Relaxed structures: Fe2CoNi3

Films of Fe2CoNi3 with (11-20) faces were cut to different thicknesses. Each has the bulk's composition, and bare surfaces. The in-plane lattice was held at the bulk's, and all atoms relaxed.

Fe2CoNi3 (P-3m1), spin-polarized, relaxed in r2SCAN:
{"group": "P-3m1", "cell": {"a": 2.491, "c": 12.272}, "sites": [["Co", "1a", 0, 0, 0], ["Fe", "2d", "1/3", "2/3", 0.6679], ["Ni", "1b", 0, 0, 0.5], ["Ni", "2d", "1/3", "2/3", 0.1647]]}

The (11-20) surface of Fe2CoNi3 (P-3m1), 3.7 Å film, spin-polarized, relaxed in PBEsol:
18
Lattice="12.1654 0 0 0 4.2623 0 0 0 15.4608" pbc="T T F"
Fe 4.044 0.707 6.554
Ni 10.158 0.726 6.587
Co 0 2.131 6.625
Ni 6.083 2.131 6.59
Ni 2.007 3.537 6.587
Fe 8.121 3.555 6.554
Co 0 0 7.73
Ni 6.083 0 7.73
Ni 2.019 1.402 7.73
Fe 8.125 1.422 7.73
Fe 4.041 2.841 7.73
Ni 10.147 2.861 7.73
Co 0 2.131 8.835
Fe 4.044 0.707 8.906
Ni 10.158 0.726 8.874
Ni 6.083 2.131 8.87
Ni 2.007 3.537 8.874
Fe 8.121 3.555 8.906

The (11-20) surface of Fe2CoNi3 (P-3m1), 3.7 Å film, spin-polarized, relaxed in r2SCAN:
18
Lattice="12.2692 0 0 0 4.3136 0 0 0 15.4608" pbc="T T F"
Fe 4.072 0.733 6.547
Fe 8.197 3.58 6.547
Ni 10.243 0.714 6.594
Co 0 2.157 6.599
Ni 6.135 2.157 6.6
Ni 2.026 3.599 6.594
Co 0 0 7.73
Ni 6.135 0 7.73
Ni 2.024 1.43 7.73
Fe 8.198 1.429 7.73
Fe 4.071 2.884 7.73
Ni 10.245 2.883 7.73
Fe 4.072 0.733 8.913
Ni 10.243 0.714 8.867
Co 0 2.157 8.862
Ni 6.135 2.157 8.861
Ni 2.026 3.599 8.867
Fe 8.197 3.58 8.913

The (11-20) surface of Fe2CoNi3 (P-3m1), 4.9 Å film, spin-polarized, relaxed in PBEsol:
24
Lattice="12.1654 0 0 0 4.2623 0 0 0 16.6912" pbc="T T F"
Fe 4.055 0.695 6.515
Fe 8.11 3.567 6.515
Ni 10.148 0.732 6.627
Ni 6.083 2.131 6.632
Ni 2.017 3.53 6.627
Co 0 2.131 6.665
Ni 6.083 0 7.649
Co 0 0 7.69
Ni 2.04 1.395 7.656
Fe 8.114 1.434 7.702
Fe 4.051 2.828 7.702
Ni 10.126 2.867 7.656
Fe 4.051 0.697 8.99
Ni 10.126 0.736 9.036
Co 0 2.131 9.001
Ni 6.083 2.131 9.042
Ni 2.04 3.526 9.036
Fe 8.114 3.565 8.99
Co 0 0 10.026
Ni 6.083 0 10.059
Ni 2.017 1.399 10.064
Ni 10.148 2.863 10.064
Fe 8.11 1.436 10.176
Fe 4.055 2.827 10.176

The (11-20) surface of Fe2CoNi3 (P-3m1), 4.9 Å film, spin-polarized, relaxed in r2SCAN:
24
Lattice="12.2692 0 0 0 4.3136 0 0 0 16.6912" pbc="T T F"
Fe 4.099 0.71 6.43
Fe 8.17 3.604 6.43
Ni 10.233 0.765 6.639
Ni 6.135 2.157 6.636
Ni 2.036 3.549 6.639
Co 0 2.157 6.678
Ni 6.135 0 7.612
Ni 2.079 1.385 7.625
Ni 10.19 2.928 7.625
Co 0 0 7.687
Fe 8.175 1.449 7.686
Fe 4.095 2.864 7.686
Fe 4.095 0.708 9.005
Co 0 2.157 9.004
Fe 8.175 3.606 9.005
Ni 10.19 0.771 9.067
Ni 6.135 2.157 9.08
Ni 2.079 3.542 9.067
Co 0 0 10.013
Ni 6.135 0 10.055
Ni 2.036 1.392 10.052
Ni 10.233 2.922 10.052
Fe 8.17 1.447 10.262
Fe 4.099 2.867 10.262

The (11-20) surface of Fe2CoNi3 (P-3m1), 6.2 Å film, spin-polarized, relaxed in PBEsol:
30
Lattice="12.1654 0 0 0 4.2623 0 0 0 17.9216" pbc="T T F"
Fe 4.052 0.695 6.503
Fe 8.114 3.567 6.503
Ni 10.158 0.735 6.61
Ni 6.083 2.131 6.604
Ni 2.008 3.527 6.61
Co 0 2.131 6.663
Co 0 0 7.723
Ni 6.083 0 7.687
Ni 2.038 1.387 7.687
Fe 8.119 1.436 7.671
Fe 4.047 2.827 7.671
Ni 10.127 2.875 7.687
Fe 4.057 0.695 8.961
Ni 10.143 0.743 8.961
Co 0 2.131 8.961
Ni 6.083 2.131 8.961
Ni 2.023 3.519 8.961
Fe 8.108 3.567 8.961
Co 0 0 10.199
Ni 6.083 0 10.234
Ni 2.038 1.387 10.235
Ni 10.127 2.875 10.235
Fe 8.119 1.436 10.25
Fe 4.047 2.827 10.25
Ni 10.158 0.735 11.312
Co 0 2.131 11.259
Ni 6.083 2.131 11.318
Ni 2.008 3.527 11.312
Fe 4.052 0.695 11.418
Fe 8.114 3.567 11.418

The (11-20) surface of Fe2CoNi3 (P-3m1), 6.2 Å film, spin-polarized, relaxed in r2SCAN:
30
Lattice="12.2692 0 0 0 4.3136 0 0 0 17.9216" pbc="T T F"
Fe 4.078 0.698 6.445
Fe 8.191 3.616 6.445
Ni 10.243 0.765 6.61
Ni 6.135 2.157 6.601
Ni 2.026 3.549 6.61
Co 0 2.157 6.665
Fe 8.187 1.452 7.644
Fe 4.082 2.862 7.644
Co 0 0 7.707
Ni 6.135 0 7.664
Ni 2.066 1.379 7.678
Ni 10.203 2.935 7.678
Fe 4.097 0.702 8.961
Ni 10.224 0.771 8.961
Co 0 2.157 8.961
Ni 6.135 2.157 8.961
Ni 2.045 3.542 8.961
Fe 8.173 3.611 8.961
Co 0 0 10.214
Ni 2.066 1.379 10.244
Ni 10.203 2.935 10.244
Ni 6.135 0 10.258
Fe 8.187 1.452 10.277
Fe 4.082 2.862 10.277
Ni 10.243 0.765 11.312
Co 0 2.157 11.257
Ni 6.135 2.157 11.32
Ni 2.026 3.549 11.312
Fe 4.078 0.698 11.476
Fe 8.191 3.616 11.476

The (11-20) surface of Fe2CoNi3 (P-3m1), 7.4 Å film, spin-polarized, relaxed in PBEsol:
36
Lattice="12.1654 0 0 0 4.2623 0 0 0 19.1521" pbc="T T F"
Fe 4.043 0.711 6.514
Fe 8.123 3.551 6.514
Ni 10.153 0.726 6.617
Ni 6.083 2.131 6.616
Ni 2.012 3.537 6.617
Co 0 2.131 6.673
Co 0 0 7.713
Ni 6.083 0 7.679
Ni 2.025 1.397 7.697
Fe 8.121 1.425 7.682
Fe 4.044 2.838 7.682
Ni 10.141 2.865 7.697
Fe 4.057 0.697 8.927
Fe 8.109 3.565 8.927
Ni 10.138 0.731 8.982
Co 0 2.131 8.984
Ni 6.083 2.131 8.991
Ni 2.028 3.532 8.982
Co 0 0 10.168
Ni 6.083 0 10.161
Ni 2.028 1.4 10.17
Fe 8.109 1.434 10.225
Fe 4.057 2.829 10.225
Ni 10.138 2.862 10.17
Co 0 2.131 11.439
Fe 4.044 0.707 11.47
Ni 10.141 0.734 11.455
Ni 6.083 2.131 11.473
Ni 2.025 3.528 11.455
Fe 8.121 3.556 11.47
Co 0 0 12.479
Ni 6.083 0 12.536
Ni 2.012 1.405 12.535
Ni 10.153 2.857 12.535
Fe 8.123 1.42 12.638
Fe 4.043 2.843 12.638

The (11-20) surface of Fe2CoNi3 (P-3m1), 7.4 Å film, spin-polarized, relaxed in r2SCAN:
36
Lattice="12.2692 0 0 0 4.3136 0 0 0 19.1521" pbc="T T F"
Fe 4.075 0.717 6.417
Fe 8.194 3.597 6.417
Ni 10.238 0.753 6.61
Ni 6.135 2.157 6.608
Ni 2.031 3.561 6.61
Co 0 2.157 6.691
Ni 6.135 0 7.636
Fe 8.187 1.447 7.632
Fe 4.083 2.867 7.632
Co 0 0 7.702
Ni 2.06 1.387 7.677
Ni 10.21 2.927 7.677
Fe 4.098 0.699 8.915
Fe 8.172 3.615 8.915
Ni 10.217 0.765 8.969
Co 0 2.157 8.993
Ni 6.135 2.157 8.997
Ni 2.052 3.548 8.969
Co 0 0 10.159
Ni 6.135 0 10.155
Ni 2.052 1.392 10.183
Fe 8.172 1.458 10.237
Fe 4.098 2.855 10.237
Ni 10.217 2.922 10.183
Fe 4.083 0.71 11.52
Ni 10.21 0.77 11.475
Co 0 2.157 11.45
Ni 6.135 2.157 11.516
Ni 2.06 3.544 11.475
Fe 8.187 3.603 11.52
Co 0 0 12.461
Ni 6.135 0 12.544
Ni 2.031 1.404 12.542
Ni 10.238 2.91 12.542
Fe 8.194 1.44 12.736
Fe 4.075 2.873 12.736
